Crystal record: CoPtSi2 (P21)

This crystal was derived from CoNiSi2 (P21; itself made from CoSi by substitution) by replacing Ni by Pt.

How was it computed?
PBEsol: plane-wave DFT (VASP), gave the structure
PET-OMat-S: machine-learned potential, relaxed for itself

Computing times, on virtual CPUs of a shared server
Method | k-points | One run
PBEsol (VASP) | 8×8×8 | 2.4 min on 2 CPUs
r2SCAN (VASP) | 8×8×8 | 5.6 min on 4 CPUs
PET-OMat-S | n/a | under 1 s on 1 CPU
One run is the wall time to compute the 8-atom cell from scratch, at fixed geometry with those k-points, plus any analysis of its bands, orbitals and charges, which differs between methods.

The density of states is a broadened average over interpolated bands, and can be 20% or more from the value at the Fermi level itself. The properties listed below are for a state with no moment on Co.

Where are the atoms?
data_CoPtSi2
_symmetry_space_group_name_H-M 'P21'
_symmetry_Int_Tables_number 4
_cell_length_a 4.551
_cell_length_b 4.639
_cell_length_c 4.712
_cell_angle_alpha 90
_cell_angle_beta 91.46
_cell_angle_gamma 90
loop_
_atom_site_label
_atom_site_fract_x
_atom_site_fract_y
_atom_site_fract_z
Si1 0.1644 0.1508 0.5765
Si2 0.3547 0.8403 0.1277
Co1 0.6634 0.1687 0.4136
Pt1 0.1645 0.3402 0.082

What does the calculation predict?
Property | Method and value
Formation energy (eV/atom) | PBEsol gives −0.527, PET-OMat-S gives −0.437
Volume per atom (Å³) | PBEsol gives 12.43, PET-OMat-S gives 12.82
Bulk modulus (GPa) | PET-OMat-S gives 190
Density of states at E_F (states/eV per atom) | PBEsol gives 0.39

It has no band gap in PBEsol.

What is known of its stability?
At 0 K, PET-OMat-S finds no imaginary vibration in a supercell of 64 atoms.